Orthorhombic Pb2ZnS3 from first principles

This crystal was modelled from Pb2CdS3 (Cmcm; itself made from PbS by substitution) by replacing Cd by Zn.

Method
Our DFT code relaxed the cell in HSE06, with our DFT code's soft PAW datasets, plane waves to 420 eV, Gaussian smearing of 0.02 eV. A copy was also relaxed with r2SCAN (our DFT code) and the machine-learned potential PET-MAD-S 1.6.

Computing times, on virtual CPUs of a shared AMD EPYC server
Method | k-points | One run
HSE06 (our DFT code) | 5×5×5 | 58 s on 6 CPUs
r2SCAN (our DFT code) | 5×5×5 | 62 s on 1 CPU
TPSSh (VASP) | 3×3×3 | not given
PET-MAD-S 1.6 | n/a | under 1 s on 1 CPU
One run is the wall time to compute the 12-atom cell from scratch, at fixed geometry with those k-points, plus any analysis of its bands, orbitals and charges, which differs between methods.

A machine-learned potential finds that this structure, once disturbed, distorts and gains at least 60 meV per atom. Spin-orbit coupling is left out of the properties listed below, though the crystal holds Pb. The formation energy's elemental references include the S8 molecule.

Structure
{"space_group": "Cmcm (No. 63)", "abc_angstrom": [5.859, 16.545, 5.88], "angles": [90, 90, 90], "sites": [["S", "4c", 0, 0.0839, 0.75], ["S", "4c", 0, 0.5628, 0.25], ["S", "4c", 0, 0.2817, 0.25], ["Zn", "4c", 0, 0.4233, 0.25], ["Pb", "4c", 0, 0.7464, 0.25], ["Pb", "4c", 0, 0.0795, 0.25]]}

Properties
Property | HSE06 | r2SCAN | PET-MAD-S 1.6
Band gap (eV) | 1.22 | 0.88 | n/a
Formation energy (eV/atom) | −0.544 | −0.631 | −0.646
Volume per atom (Å³) | 23.75 | 23.72 | 23.73
Harmonic-mean electron mass (m_e) | n/a | 0.418 | n/a
Harmonic-mean hole mass (m_e) | n/a | 0.54 | n/a

In HSE06 the gap is indirect. Local-orbital LDA in the program CP2K disagrees on the band gap, giving 0.16 eV. PBEsol in our DFT code disagrees on the band gap, giving 0.43 eV.

Stability
At 0 K, PBEsol in our DFT code finds it unstable, with imaginary vibration at the zone centre (down to 151i cm⁻¹).